Relaxed structures: AuTlBr4

Biaxial strain was applied to AuTlBr4 in the (010) plane. Positive strain is tensile. Indices refer to the conventional cell of the ordered crystal (C2/m). The atoms and the rest of the lattice relaxed, so that the only stress is the imposed one.

AuTlBr4 (C2/m), relaxed in LDA (SIESTA):
{"group": "C2/m", "cell": {"a": 7.477, "b": 12.504, "c": 3.969, "beta": 107.86}, "sites": [["Au", "2b", 0, 0.5, 0], ["Br", "8j", 0.2196, 0.3599, 0.324], ["Tl", "2a", 0, 0, 0]]}

AuTlBr4 (C2/m), -0.75% biaxial strain in the (010) plane, relaxed in r2SCAN+rVV10 (our DFT code):
{"group": "C2/m", "cell": {"a": 7.667, "b": 12.913, "c": 4.125, "beta": 109.63}, "sites": [["Au", "2b", 0, 0.5, 0], ["Br", "8j", 0.2156, 0.3647, 0.3118], ["Tl", "2a", 0, 0, 0]]}

AuTlBr4 (C2/m), -0.75% biaxial strain in the (010) plane, relaxed in rVV10 (our DFT code):
{"group": "C2/m", "cell": {"a": 7.771, "b": 12.872, "c": 4.167, "beta": 109.85}, "sites": [["Au", "2b", 0, 0.5, 0], ["Br", "8j", 0.2191, 0.3612, 0.3124], ["Tl", "2a", 0, 0, 0]]}

AuTlBr4 (C2/m), -0.75% biaxial strain in the (010) plane, relaxed in LDA (SIESTA):
{"group": "C2/m", "cell": {"a": 7.42, "b": 12.565, "c": 3.939, "beta": 107.85}, "sites": [["Au", "2b", 0, 0.5, 0], ["Br", "8j", 0.2199, 0.3599, 0.3259], ["Tl", "2a", 0, 0, 0]]}

AuTlBr4 (C2/m), -1.5% biaxial strain in the (010) plane, relaxed in r2SCAN+rVV10 (our DFT code):
{"group": "C2/m", "cell": {"a": 7.609, "b": 12.968, "c": 4.094, "beta": 109.63}, "sites": [["Au", "2b", 0, 0.5, 0], ["Br", "8j", 0.216, 0.3648, 0.3141], ["Tl", "2a", 0, 0, 0]]}

AuTlBr4 (C2/m), -1.5% biaxial strain in the (010) plane, relaxed in rVV10 (our DFT code):
{"group": "C2/m", "cell": {"a": 7.713, "b": 12.931, "c": 4.135, "beta": 109.85}, "sites": [["Au", "2b", 0, 0.5, 0], ["Br", "8j", 0.2194, 0.3612, 0.3145], ["Tl", "2a", 0, 0, 0]]}

AuTlBr4 (C2/m), -1.5% biaxial strain in the (010) plane, relaxed in LDA (SIESTA):
{"group": "C2/m", "cell": {"a": 7.364, "b": 12.63, "c": 3.909, "beta": 107.85}, "sites": [["Au", "2b", 0, 0.5, 0], ["Br", "8j", 0.2203, 0.3598, 0.328], ["Tl", "2a", 0, 0, 0]]}

AuTlBr4 (C2/m), -2.25% biaxial strain in the (010) plane, relaxed in r2SCAN+rVV10 (our DFT code):
{"group": "C2/m", "cell": {"a": 7.551, "b": 13.022, "c": 4.062, "beta": 109.63}, "sites": [["Au", "2b", 0, 0.5, 0], ["Br", "8j", 0.2165, 0.3648, 0.3163], ["Tl", "2a", 0, 0, 0]]}

AuTlBr4 (C2/m), -2.25% biaxial strain in the (010) plane, relaxed in rVV10 (our DFT code):
{"group": "C2/m", "cell": {"a": 7.654, "b": 12.991, "c": 4.104, "beta": 109.85}, "sites": [["Au", "2b", 0, 0.5, 0], ["Br", "8j", 0.2197, 0.3612, 0.3165], ["Tl", "2a", 0, 0, 0]]}

AuTlBr4 (C2/m), -2.25% biaxial strain in the (010) plane, relaxed in LDA (SIESTA):
{"group": "C2/m", "cell": {"a": 7.308, "b": 12.692, "c": 3.879, "beta": 107.85}, "sites": [["Au", "2b", 0, 0.5, 0], ["Br", "8j", 0.2207, 0.3597, 0.3297], ["Tl", "2a", 0, 0, 0]]}

AuTlBr4 (C2/m), -2.25% biaxial strain in the (010) plane, other dimensions held, relaxed in r2SCAN+rVV10 (our DFT code):
{"group": "C2/m", "cell": {"a": 7.551, "b": 12.858, "c": 4.062, "beta": 109.63}, "sites": [["Au", "2b", 0, 0.5, 0], ["Br", "8j", 0.2169, 0.3634, 0.3158], ["Tl", "2a", 0, 0, 0]]}

AuTlBr4 (C2/m), -2.25% biaxial strain in the (010) plane, other dimensions held, relaxed in rVV10 (our DFT code):
{"group": "C2/m", "cell": {"a": 7.654, "b": 12.811, "c": 4.104, "beta": 109.85}, "sites": [["Au", "2b", 0, 0.5, 0], ["Br", "8j", 0.2205, 0.3598, 0.3154], ["Tl", "2a", 0, 0, 0]]}

AuTlBr4 (C2/m), -2.25% biaxial strain in the (010) plane, other dimensions held, relaxed in LDA (SIESTA):
{"group": "C2/m", "cell": {"a": 7.308, "b": 12.505, "c": 3.879, "beta": 107.85}, "sites": [["Au", "2b", 0, 0.5, 0], ["Br", "8j", 0.2217, 0.3584, 0.3283], ["Tl", "2a", 0, 0, 0]]}
